Relaxed structures: Rh2S3

Films of Rh2S3 with (010) faces were cut to different thicknesses. Each has the bulk's composition, and bare surfaces. The in-plane lattice was held at the bulk's, and all atoms relaxed.

The (010) surface of Rh2S3 (Pbcn), 6.0 Å film, relaxed in r2SCAN:
20
Lattice="6.1635 0 0 0 8.5183 0 0 0 18.4134" pbc="T T F"
S 4.623 0 6.572
S 5.452 2.962 6.858
S 3.793 5.556 6.858
Rh 0.084 0.935 7.796
Rh 3.333 3.386 7.822
Rh 5.912 5.132 7.822
Rh 2.998 7.583 7.796
S 2.422 1.276 8.475
S 0.66 7.242 8.475
S 1.541 4.259 8.92
S 4.623 4.259 9.493
S 5.503 1.276 9.939
S 3.742 7.242 9.939
Rh 3.165 0.935 10.618
Rh 0.251 3.386 10.591
Rh 2.831 5.132 10.591
Rh 6.08 7.583 10.618
S 2.371 2.962 11.555
S 0.711 5.556 11.555
S 1.541 0 11.841

The (010) surface of Rh2S3 (Pbcn), 6.0 Å film, relaxed in PBEsol:
20
Lattice="6.0956 0 0 0 8.4161 0 0 0 18.4134" pbc="T T F"
S 4.572 0 6.602
S 5.397 2.925 6.857
S 3.747 5.491 6.857
Rh 0.097 0.931 7.814
Rh 3.305 3.339 7.826
Rh 5.838 5.077 7.826
Rh 2.95 7.485 7.814
S 2.385 1.267 8.465
S 0.663 7.149 8.465
S 1.524 4.208 8.901
S 4.572 4.208 9.512
S 5.433 1.267 9.948
S 3.711 7.149 9.948
Rh 3.145 0.931 10.599
Rh 0.257 3.339 10.587
Rh 2.791 5.077 10.587
Rh 5.998 7.485 10.599
S 2.349 2.925 11.556
S 0.699 5.491 11.556
S 1.524 0 11.812

The (010) surface of Rh2S3 (Pbcn), 8.9 Å film, relaxed in r2SCAN:
30
Lattice="6.1635 0 0 0 8.5183 0 0 0 21.3941" pbc="T T F"
S 4.623 0 6.54
S 5.461 2.965 6.83
S 3.784 5.553 6.83
Rh 0.084 0.929 7.755
Rh 3.36 3.389 7.827
Rh 5.885 5.13 7.827
Rh 2.998 7.589 7.755
S 2.401 1.291 8.481
S 0.68 7.227 8.481
S 1.541 4.259 8.941
S 4.623 4.259 9.477
S 5.531 1.282 9.861
S 3.714 7.236 9.861
Rh 3.247 0.907 10.683
Rh 0.166 3.353 10.711
Rh 2.916 5.166 10.711
Rh 5.998 7.612 10.683
S 2.45 2.977 11.533
S 0.632 5.541 11.533
S 1.541 0 11.917
S 4.623 0 12.453
S 5.483 2.968 12.913
S 3.762 5.55 12.913
Rh 0.278 0.87 13.567
Rh 3.166 3.33 13.639
Rh 6.08 5.188 13.639
Rh 2.804 7.648 13.567
S 2.379 1.294 14.564
S 0.702 7.224 14.564
S 1.541 4.259 14.855

The (010) surface of Rh2S3 (Pbcn), 8.9 Å film, relaxed in PBEsol:
30
Lattice="6.0956 0 0 0 8.4161 0 0 0 21.3941" pbc="T T F"
S 4.572 0 6.53
S 5.435 2.882 6.827
S 3.708 5.535 6.827
Rh 0.132 0.893 7.751
Rh 2.915 7.523 7.751
Rh 3.434 3.381 7.876
Rh 5.709 5.035 7.876
S 2.383 1.323 8.451
S 0.665 7.093 8.451
S 1.524 4.208 8.967
S 4.572 4.208 9.618
S 5.483 1.254 9.845
S 3.661 7.162 9.845
Rh 3.229 0.929 10.63
Rh 5.914 7.487 10.63
Rh 0.182 3.279 10.764
Rh 2.866 5.137 10.764
S 2.435 2.954 11.549
S 0.613 5.462 11.549
S 1.524 0 11.776
S 4.572 0 12.427
S 5.43 2.885 12.944
S 3.713 5.531 12.944
Rh 0.386 0.827 13.518
Rh 2.661 7.59 13.518
Rh 3.18 3.315 13.643
Rh 5.963 5.101 13.643
S 2.388 1.327 14.567
S 0.66 7.09 14.567
S 1.524 4.208 14.864

The (010) surface of Rh2S3 (Pbcn), 11.9 Å film, relaxed in r2SCAN:
40
Lattice="6.1635 0 0 0 8.5183 0 0 0 24.3747" pbc="T T F"
S 4.623 0 6.529
S 5.463 2.969 6.823
S 3.782 5.549 6.823
Rh 0.09 0.929 7.741
Rh 2.992 7.589 7.741
Rh 3.353 3.384 7.813
Rh 5.892 5.134 7.813
S 2.413 1.284 8.475
S 0.668 7.235 8.475
S 1.541 4.259 8.923
S 4.623 4.259 9.461
S 5.53 1.28 9.846
S 3.715 7.238 9.846
Rh 3.262 0.902 10.661
Rh 0.187 3.348 10.683
Rh 2.895 5.17 10.683
Rh 5.983 7.617 10.661
S 2.418 2.964 11.521
S 0.664 5.554 11.521
S 1.541 0 11.899
S 4.623 0 12.476
S 5.5 2.964 12.854
S 3.746 5.554 12.854
Rh 0.181 0.902 13.714
Rh 3.268 3.348 13.692
Rh 5.977 5.17 13.692
Rh 2.901 7.617 13.714
S 2.449 1.28 14.529
S 0.633 7.238 14.529
S 1.541 4.259 14.914
S 4.623 4.259 15.451
S 5.495 1.284 15.899
S 3.75 7.235 15.899
Rh 3.172 0.929 16.634
Rh 0.272 3.384 16.562
Rh 2.81 5.134 16.562
Rh 6.073 7.589 16.634
S 2.381 2.969 17.552
S 0.7 5.549 17.552
S 1.541 0 17.846

The (010) surface of Rh2S3 (Pbcn), 11.9 Å film, relaxed in PBEsol:
40
Lattice="6.0956 0 0 0 8.4161 0 0 0 24.3747" pbc="T T F"
S 4.572 0 6.572
S 5.411 2.93 6.848
S 3.732 5.486 6.848
Rh 0.11 0.919 7.765
Rh 3.33 3.333 7.841
Rh 5.814 5.083 7.841
Rh 2.938 7.497 7.765
S 2.385 1.279 8.494
S 0.663 7.137 8.494
S 1.524 4.208 8.944
S 4.572 4.208 9.497
S 5.467 1.259 9.864
S 3.676 7.157 9.864
Rh 3.222 0.905 10.669
Rh 0.182 3.298 10.698
Rh 2.866 5.118 10.698
Rh 5.922 7.511 10.669
S 2.391 2.93 11.523
S 0.657 5.486 11.523
S 1.524 0 11.917
S 4.572 0 12.458
S 5.439 2.93 12.851
S 3.704 5.486 12.851
Rh 0.174 0.905 13.706
Rh 3.23 3.298 13.676
Rh 5.913 5.118 13.676
Rh 2.874 7.511 13.706
S 2.419 1.259 14.511
S 0.628 7.157 14.511
S 1.524 4.208 14.878
S 4.572 4.208 15.431
S 5.433 1.279 15.88
S 3.711 7.137 15.88
Rh 0.282 3.333 16.534
Rh 2.766 5.083 16.534
Rh 3.158 0.919 16.609
Rh 5.986 7.497 16.609
S 2.363 2.93 17.526
S 0.685 5.486 17.526
S 1.524 0 17.803
